Crystal record: Pb2Hg2SeTe3 (Cm)

Pb2Hg2SeTe3 was derived from Cd2Hg2SeTe3 (Cm; itself made from CdTe by substitution) by replacing Cd by Pb.

VASP relaxed the cell in PBE, with PBE PAW potentials (Se, Te, Hg, Pb_d), a 450 eV cutoff, Gaussian smearing of 0.02 eV. That geometry also served for the hybrid HSE06 (PySCF). A copy was also relaxed with the machine-learned potential PET-OMAD-S.

Computing times, on virtual CPUs of a shared server
Method | k-points | One run
PBE (VASP) | 6×4×6 | not given
HSE06 (PySCF) | 3×2×3 | 69 min on 1 CPU
PET-OMAD-S | n/a | under 1 s on 1 CPU
One run is the wall time to compute the 8-atom cell from scratch, at fixed geometry with those k-points, plus any analysis of its bands, orbitals and charges, which differs between methods.

An atom moved by 0.9 Å as the cell relaxed, so its bonds may not be those that it was built with. The cell's proportions changed by 42% as it relaxed. Spin-orbit coupling is left out of the properties listed below, though the crystal holds Hg, Pb and Te.

{"space_group": "Cm (No. 8)", "abc_angstrom": [16.082, 4.585, 7.944], "angles": [90, 99.33, 90], "sites": [["Se", "2a", 0.6782, 0, 0.9517], ["Pb", "2a", 0.7698, 0, 0.301], ["Pb", "2a", 0.2689, 0, 0.8306], ["Te", "2a", 0.9257, 0, 0.7121], ["Te", "2a", 0.176, 0, 0.4542], ["Te", "2a", 0.4266, 0, 0.2017], ["Hg", "2a", 0.5072, 0, 0.8975], ["Hg", "2a", 0.9976, 0, 0.4012]]}

Property | PBE | HSE06 | PET-OMAD-S
Band gap (eV) | 0.60 | 1.10 | n/a
Formation energy (eV/atom) | −0.263 | n/a | −0.226
Volume per atom (Å³) | 36.13 | n/a | 33.85
Bulk modulus (GPa) | n/a | n/a | 34

In PBE the gap is nearly direct; the valence edge is mainly Te p; the conduction edge is mainly Hg s, Pb p and Te s.

At 0 K, PET-OMAD-S finds no imaginary vibration in a supercell of 16 atoms.